Crystal record: CuInAlGa3O8 (R3m)

CuInAlGa3O8 was modelled from CuInAl4O8 (F-43m; itself made from MgAl2O4 by substitution) by replacing 75% of the Al by Ga in an ordered pattern.

Method
r2SCAN: meta-GGA DFT (our DFT code), gave the structure
PBEsol: plane-wave DFT (our DFT code), relaxed for itself
MACE-MPA-0: machine-learned potential, relaxed for itself

Computing times, on virtual CPUs of a shared Intel Xeon server
Method | k-points | One run
r2SCAN (our DFT code) | 7×7×7 | 2.7 min on 1 CPU
PBEsol (our DFT code) | 7×7×7 | 82 s on 1 CPU
HSE06 (VASP) | 6×6×6 | not given
MACE-MPA-0 | n/a | under 1 s on 1 CPU
One run is the wall time to compute the 14-atom cell from scratch, at fixed geometry with those k-points, plus any analysis of its bands, orbitals and charges, which differs between methods. HSE06 (VASP) takes its exact exchange from every second k-point along each axis.

The density of states is a broadened average over interpolated bands, and can be 20% or more from the value at the Fermi level itself.

Structure
data_CuInAlGa3O8
_symmetry_space_group_name_H-M 'R3m'
_symmetry_Int_Tables_number 160
_cell_length_a 5.998
_cell_length_b 5.998
_cell_length_c 14.267
_cell_angle_alpha 90
_cell_angle_beta 90
_cell_angle_gamma 120
loop_
_atom_site_label
_atom_site_fract_x
_atom_site_fract_y
_atom_site_fract_z
O1 0 0 0.6369
O2 0.3818 0.1909 0.2945
O3 0.5224 0.0447 0.124
O4 0 0 0.1117
Ga1 0.3423 0.1711 0.0431
Al1 0 0 0.8728
Cu1 0 0 0.4874
In1 0 0 0.2562

Properties
Property | r2SCAN | PBEsol | MACE-MPA-0
Formation energy (eV/atom) | −2.019 | −1.866 | −1.938
Volume per atom (Å³) | 10.58 | 10.63 | 11.05
Bulk modulus (GPa) | n/a | 175 | 156
Density of states within 0.4 eV of E_F (states/eV per atom) | 0.40 | 0.44 | n/a
Shear modulus (GPa) | n/a | 59 | 60
Debye temperature from elasticity (K) | n/a | 477 | 482

It has no band gap in r2SCAN, and the states at the Fermi level are mainly Cu d.

Stability
At 0 K, r2SCAN finds no imaginary vibration at the zone centre.